Relaxed structures: MoCu5

Films of MoCu5 with (110) faces were cut to different thicknesses. Each has the bulk's composition, and bare surfaces. Indices refer to the conventional cell of the ordered crystal (P4/mmm). On the cubic axes of the simpler crystal in which Cu and Mo aren't told apart, (110) is of the type {100}. The in-plane lattice was held at the bulk's, and all atoms relaxed.

MoCu5 (P4/mmm), relaxed in r2SCAN+D3(BJ):
{"group": "P4/mmm", "cell": {"a": 2.541, "c": 11.073}, "sites": [["Cu", "1d", 0.5, 0.5, 0.5], ["Cu", "2g", 0, 0, 0.3429], ["Cu", "2h", 0.5, 0.5, 0.1838], ["Mo", "1a", 0, 0, 0]]}

The (110) surface of MoCu5 (P4/mmm), 3.6 Å film, relaxed in r2SCAN:
12
Lattice="11.1669 0 0 0 3.6169 0 0 0 14.8021" pbc="T T F"
Cu 3.828 1.808 6.532
Cu 7.339 1.808 6.532
Cu 2.086 0 6.553
Cu 5.583 0 6.562
Cu 9.081 0 6.553
Mo 0 1.808 6.61
Mo 0 0 8.192
Cu 2.086 1.808 8.249
Cu 5.583 1.808 8.24
Cu 9.081 1.808 8.249
Cu 3.828 0 8.27
Cu 7.339 0 8.27

The (110) surface of MoCu5 (P4/mmm), 3.6 Å film, relaxed in PBEsol:
12
Lattice="11.1027 0 0 0 3.6041 0 0 0 14.8021" pbc="T T F"
Cu 3.8 1.802 6.535
Cu 7.303 1.802 6.535
Cu 2.059 0 6.551
Cu 5.551 0 6.562
Cu 9.044 0 6.551
Mo 0 1.802 6.607
Mo 0 0 8.195
Cu 5.551 1.802 8.24
Cu 3.8 0 8.267
Cu 7.303 0 8.267
Cu 2.059 1.802 8.251
Cu 9.044 1.802 8.251

The (110) surface of MoCu5 (P4/mmm), 5.4 Å film, relaxed in r2SCAN:
18
Lattice="11.1669 0 0 0 3.6169 0 0 0 16.6042" pbc="T T F"
Cu 2.042 0 6.538
Cu 9.125 0 6.538
Cu 5.583 0 6.562
Mo 0 1.808 6.587
Cu 3.81 1.808 6.553
Cu 7.357 1.808 6.553
Mo 0 0 8.302
Cu 3.814 0 8.302
Cu 7.353 0 8.302
Cu 2.041 1.808 8.302
Cu 5.583 1.808 8.302
Cu 9.126 1.808 8.302
Cu 5.583 0 10.042
Mo 0 1.808 10.017
Cu 2.042 0 10.066
Cu 9.125 0 10.066
Cu 3.81 1.808 10.051
Cu 7.357 1.808 10.051

The (110) surface of MoCu5 (P4/mmm), 5.4 Å film, relaxed in PBEsol:
18
Lattice="11.1027 0 0 0 3.6041 0 0 0 16.6042" pbc="T T F"
Cu 2.018 0 6.541
Cu 9.085 0 6.541
Cu 5.551 0 6.567
Mo 0 1.802 6.582
Cu 3.783 1.802 6.557
Cu 7.32 1.802 6.557
Mo 0 0 8.302
Cu 3.786 0 8.302
Cu 7.317 0 8.302
Cu 2.017 1.802 8.302
Cu 5.551 1.802 8.302
Cu 9.085 1.802 8.302
Cu 5.551 0 10.037
Mo 0 1.802 10.023
Cu 3.783 1.802 10.047
Cu 7.32 1.802 10.047
Cu 2.018 0 10.063
Cu 9.085 0 10.063

The (110) surface of MoCu5 (P4/mmm), 7.2 Å film, relaxed in r2SCAN:
24
Lattice="11.1669 0 0 0 3.6169 0 0 0 18.4063" pbc="T T F"
Cu 2.105 0 6.533
Cu 9.062 0 6.533
Mo 0 1.808 6.519
Cu 5.583 0 6.575
Cu 3.812 1.808 6.559
Cu 7.355 1.808 6.559
Mo 0 0 8.123
Cu 3.821 0 8.314
Cu 7.346 0 8.314
Cu 2.022 1.808 8.312
Cu 5.583 1.808 8.289
Cu 9.145 1.808 8.312
Cu 2.022 0 10.094
Cu 5.583 0 10.117
Cu 9.145 0 10.094
Cu 3.821 1.808 10.092
Cu 7.346 1.808 10.092
Mo 0 1.808 10.283
Cu 3.812 0 11.847
Cu 7.355 0 11.847
Cu 5.583 1.808 11.831
Mo 0 0 11.888
Cu 2.105 1.808 11.873
Cu 9.062 1.808 11.873

The (110) surface of MoCu5 (P4/mmm), 7.2 Å film, relaxed in PBEsol:
24
Lattice="11.1027 0 0 0 3.6041 0 0 0 18.4063" pbc="T T F"
Cu 2.078 0 6.542
Cu 9.025 0 6.542
Mo 0 1.802 6.535
Cu 5.551 0 6.58
Cu 3.786 1.802 6.566
Cu 7.317 1.802 6.566
Mo 0 0 8.144
Cu 3.795 0 8.316
Cu 7.307 0 8.316
Cu 2.003 1.802 8.315
Cu 5.551 1.802 8.294
Cu 9.1 1.802 8.315
Cu 2.003 0 10.091
Cu 5.551 0 10.112
Cu 9.1 0 10.091
Cu 3.795 1.802 10.09
Cu 7.307 1.802 10.09
Mo 0 1.802 10.262
Cu 3.786 0 11.84
Cu 7.317 0 11.84
Cu 5.551 1.802 11.826
Mo 0 0 11.872
Cu 2.078 1.802 11.864
Cu 9.025 1.802 11.864

The (110) surface of MoCu5 (P4/mmm), 9.0 Å film, relaxed in r2SCAN:
30
Lattice="11.1669 0 0 0 3.6169 0 0 0 20.2084" pbc="T T F"
Cu 2.087 0 6.542
Cu 9.08 0 6.542
Cu 5.583 0 6.585
Mo 0 1.808 6.555
Cu 3.814 1.808 6.569
Cu 7.353 1.808 6.569
Mo 0 0 8.192
Cu 3.815 0 8.317
Cu 7.352 0 8.317
Cu 2.034 1.808 8.313
Cu 5.583 1.808 8.301
Cu 9.133 1.808 8.313
Cu 2.019 0 10.104
Cu 5.583 0 10.104
Cu 9.148 0 10.104
Mo 0 1.808 10.104
Cu 3.818 1.808 10.104
Cu 7.349 1.808 10.104
Cu 3.815 0 11.892
Cu 7.352 0 11.892
Cu 2.034 1.808 11.895
Cu 5.583 1.808 11.907
Cu 9.133 1.808 11.895
Mo 0 0 12.017
Cu 5.583 0 13.623
Cu 3.814 1.808 13.639
Cu 7.353 1.808 13.639
Cu 2.087 0 13.666
Cu 9.08 0 13.666
Mo 0 1.808 13.654

The (110) surface of MoCu5 (P4/mmm), 9.0 Å film, relaxed in PBEsol:
30
Lattice="11.1027 0 0 0 3.6041 0 0 0 20.2084" pbc="T T F"
Cu 2.062 0 6.547
Cu 9.04 0 6.547
Cu 5.551 0 6.595
Mo 0 1.802 6.565
Cu 3.788 1.802 6.579
Cu 7.315 1.802 6.579
Mo 0 0 8.201
Cu 3.788 0 8.322
Cu 7.315 0 8.322
Cu 2.013 1.802 8.318
Cu 5.551 1.802 8.309
Cu 9.09 1.802 8.318
Cu 1.996 0 10.104
Cu 5.551 0 10.104
Cu 9.106 0 10.104
Mo 0 1.802 10.104
Cu 3.791 1.802 10.104
Cu 7.312 1.802 10.104
Cu 3.788 0 11.887
Cu 7.315 0 11.887
Cu 2.013 1.802 11.89
Cu 5.551 1.802 11.899
Cu 9.09 1.802 11.89
Mo 0 0 12.007
Cu 5.551 0 13.614
Mo 0 1.802 13.644
Cu 3.788 1.802 13.629
Cu 7.315 1.802 13.629
Cu 2.062 0 13.661
Cu 9.04 0 13.661

The (110) surface of MoCu5 (P4/mmm), 9.0 Å film, relaxed in r2SCAN+D3(BJ):
30
Lattice="11.0853 0 0 0 3.5923 0 0 0 20.2084" pbc="T T F"
Cu 2.076 0 6.533
Cu 9.01 0 6.533
Mo 0 1.796 6.541
Cu 5.543 0 6.582
Cu 3.79 1.796 6.564
Cu 7.295 1.796 6.564
Mo 0 0 8.188
Cu 3.788 0 8.319
Cu 7.298 0 8.319
Cu 2.022 1.796 8.315
Cu 5.543 1.796 8.307
Cu 9.063 1.796 8.315
Cu 2.005 0 10.104
Cu 5.543 0 10.104
Cu 9.08 0 10.104
Mo 0 1.796 10.104
Cu 3.79 1.796 10.104
Cu 7.295 1.796 10.104
Cu 3.788 0 11.889
Cu 7.298 0 11.889
Cu 2.022 1.796 11.894
Cu 5.543 1.796 11.902
Cu 9.063 1.796 11.894
Mo 0 0 12.02
Cu 5.543 0 13.627
Cu 3.79 1.796 13.644
Cu 7.295 1.796 13.644
Cu 2.076 0 13.675
Cu 9.01 0 13.675
Mo 0 1.796 13.667
